Relaxed structures: KCuSe

Films of KCuSe with (11-20) faces were cut to different thicknesses. Each has the bulk's composition, and bare surfaces. The in-plane lattice was held at the bulk's, and all atoms relaxed.

KCuSe (P63/mmc), relaxed in r2SCAN+rVV10:
{"group": "P6_3/mmc", "cell": {"a": 4.14, "c": 9.515}, "sites": [["Cu", "2c", "1/3", "2/3", 0.25], ["K", "2a", 0, 0, 0], ["Se", "2d", "1/3", "2/3", 0.75]]}

The (11-20) surface of KCuSe (P63/mmc), 4.1 Å film, relaxed in HSE06:
12
Lattice="9.6904 0 0 0 7.2727 0 0 0 15.0578" pbc="T T F"
K 0 3.636 6.012
K 4.845 3.636 6.012
Se 2.423 1.356 6.237
Se 7.268 5.917 6.237
Cu 7.268 0.679 7.216
Cu 2.423 6.593 7.216
Cu 2.423 2.957 7.842
Cu 7.268 4.316 7.842
Se 7.268 2.281 8.821
Se 2.423 4.992 8.821
K 0 0 9.045
K 4.845 0 9.045

The (11-20) surface of KCuSe (P63/mmc), 4.1 Å film, relaxed in PBEsol:
12
Lattice="9.6309 0 0 0 7.1283 0 0 0 15.0578" pbc="T T F"
Se 2.408 1.103 6.23
K 0 3.564 6.159
K 4.815 3.564 6.159
Se 7.223 6.026 6.23
Cu 7.223 0.888 7.241
Cu 2.408 6.24 7.241
Cu 2.408 2.676 7.816
Cu 7.223 4.452 7.816
Se 7.223 2.462 8.828
Se 2.408 4.667 8.828
K 0 0 8.899
K 4.815 0 8.899

The (11-20) surface of KCuSe (P63/mmc), 4.1 Å film, relaxed in r2SCAN:
12
Lattice="9.6539 0 0 0 7.1993 0 0 0 15.0578" pbc="T T F"
K 0 3.6 6.136
K 4.827 3.6 6.136
Se 2.413 1.122 6.244
Se 7.24 6.077 6.244
Cu 7.24 0.892 7.228
Cu 2.413 6.307 7.228
Cu 2.413 2.708 7.83
Cu 7.24 4.492 7.83
Se 7.24 2.477 8.814
Se 2.413 4.722 8.814
K 0 0 8.921
K 4.827 0 8.921

The (11-20) surface of KCuSe (P63/mmc), 6.2 Å film, relaxed in HSE06:
18
Lattice="9.6904 0 0 0 7.2727 0 0 0 17.1155" pbc="T T F"
Se 2.423 1.366 6.318
K 0 3.636 6.303
K 4.845 3.636 6.303
Se 7.268 5.907 6.318
Cu 7.268 0.782 7.061
Cu 2.423 6.491 7.061
K 0 0 8.558
K 4.845 0 8.558
Cu 2.423 2.072 8.558
Se 7.268 2.547 8.558
Se 2.423 4.725 8.558
Cu 7.268 5.201 8.558
Cu 7.268 0.782 10.054
Cu 2.423 6.491 10.054
Se 2.423 1.366 10.797
K 0 3.636 10.812
K 4.845 3.636 10.812
Se 7.268 5.907 10.797

The (11-20) surface of KCuSe (P63/mmc), 6.2 Å film, relaxed in PBEsol:
18
Lattice="9.6309 0 0 0 7.1283 0 0 0 17.1155" pbc="T T F"
Se 2.408 1.285 6.344
K 0 3.564 6.334
K 4.815 3.564 6.334
Se 7.223 5.844 6.344
Cu 7.223 0.813 7.158
Cu 2.408 6.316 7.158
K 0 0 8.558
K 4.815 0 8.558
Cu 2.408 1.979 8.558
Se 7.223 2.616 8.558
Se 2.408 4.513 8.558
Cu 7.223 5.15 8.558
Cu 7.223 0.813 9.958
Cu 2.408 6.316 9.958
Se 2.408 1.285 10.771
K 0 3.564 10.781
K 4.815 3.564 10.781
Se 7.223 5.844 10.771

The (11-20) surface of KCuSe (P63/mmc), 6.2 Å film, relaxed in r2SCAN:
18
Lattice="9.6539 0 0 0 7.1993 0 0 0 17.1155" pbc="T T F"
Se 2.413 1.288 6.337
K 0 3.6 6.297
K 4.827 3.6 6.297
Se 7.24 5.911 6.337
Cu 7.24 0.827 7.126
Cu 2.413 6.372 7.126
K 0 0 8.558
K 4.827 0 8.558
Cu 2.413 2.011 8.558
Se 7.24 2.617 8.558
Se 2.413 4.582 8.558
Cu 7.24 5.188 8.558
Cu 7.24 0.827 9.989
Cu 2.413 6.372 9.989
Se 2.413 1.288 10.778
K 0 3.6 10.818
K 4.827 3.6 10.818
Se 7.24 5.911 10.778

The (11-20) surface of KCuSe (P63/mmc), 8.2 Å film, relaxed in HSE06:
24
Lattice="9.6904 0 0 0 7.2727 0 0 0 19.1733" pbc="T T F"
K 0 3.636 6.217
K 4.845 3.636 6.217
Se 2.423 1.386 6.321
Se 7.268 5.887 6.321
Cu 7.268 0.769 6.993
Cu 2.423 6.504 6.993
Cu 2.423 2.317 8.487
Se 7.268 2.468 8.53
Se 2.423 4.805 8.53
Cu 7.268 4.956 8.487
K 0 0 8.649
K 4.845 0 8.649
K 0 3.636 10.524
K 4.845 3.636 10.524
Se 2.423 1.169 10.643
Se 7.268 6.104 10.643
Cu 7.268 1.319 10.686
Cu 2.423 5.953 10.686
Cu 2.423 2.867 12.18
Cu 7.268 4.405 12.18
Se 7.268 2.251 12.852
Se 2.423 5.022 12.852
K 0 0 12.956
K 4.845 0 12.956

The (11-20) surface of KCuSe (P63/mmc), 8.2 Å film, relaxed in PBEsol:
24
Lattice="9.6309 0 0 0 7.1283 0 0 0 19.1733" pbc="T T F"
K 0 3.564 6.289
K 4.815 3.564 6.289
Se 2.408 1.327 6.36
Se 7.223 5.802 6.36
Cu 7.223 0.79 7.063
Cu 2.408 6.338 7.063
Cu 2.408 2.239 8.5
Cu 7.223 4.889 8.5
K 0 0 8.647
K 4.815 0 8.647
Se 7.223 2.469 8.573
Se 2.408 4.66 8.573
K 0 3.564 10.526
K 4.815 3.564 10.526
Se 2.408 1.095 10.601
Se 7.223 6.033 10.601
Cu 7.223 1.325 10.673
Cu 2.408 5.803 10.673
Cu 2.408 2.774 12.11
Cu 7.223 4.354 12.11
Se 7.223 2.238 12.813
Se 2.408 4.891 12.813
K 0 0 12.884
K 4.815 0 12.884

The (11-20) surface of KCuSe (P63/mmc), 8.2 Å film, relaxed in r2SCAN:
24
Lattice="9.6539 0 0 0 7.1993 0 0 0 19.1733" pbc="T T F"
K 0 3.6 6.241
K 4.827 3.6 6.241
Se 2.413 1.327 6.347
Se 7.24 5.873 6.347
Cu 7.24 0.805 7.035
Cu 2.413 6.394 7.035
Cu 2.413 2.263 8.494
Cu 7.24 4.937 8.494
K 0 0 8.634
K 4.827 0 8.634
Se 7.24 2.49 8.554
Se 2.413 4.71 8.554
K 0 3.6 10.54
K 4.827 3.6 10.54
Se 2.413 1.11 10.619
Se 7.24 6.089 10.619
Cu 7.24 1.337 10.679
Cu 2.413 5.862 10.679
Cu 2.413 2.795 12.138
Cu 7.24 4.405 12.138
Se 7.24 2.273 12.826
Se 2.413 4.926 12.826
K 0 0 12.932
K 4.827 0 12.932

The (11-20) surface of KCuSe (P63/mmc), 8.2 Å film, relaxed in r2SCAN+rVV10:
24
Lattice="9.5147 0 0 0 7.1708 0 0 0 19.1733" pbc="T T F"
K 0 3.585 6.249
K 4.757 3.585 6.249
Se 2.379 1.311 6.356
Se 7.136 5.86 6.356
Cu 7.136 0.824 7.025
Cu 2.379 6.347 7.025
Cu 2.379 2.248 8.5
Cu 7.136 4.923 8.5
K 0 0 8.635
K 4.757 0 8.635
Se 7.136 2.493 8.556
Se 2.379 4.678 8.556
K 0 3.585 10.538
K 4.757 3.585 10.538
Se 2.379 1.093 10.617
Se 7.136 6.078 10.617
Cu 7.136 1.337 10.674
Cu 2.379 5.833 10.674
Cu 2.379 2.762 12.148
Cu 7.136 4.409 12.148
Se 7.136 2.275 12.818
Se 2.379 4.896 12.818
K 0 0 12.924
K 4.757 0 12.924
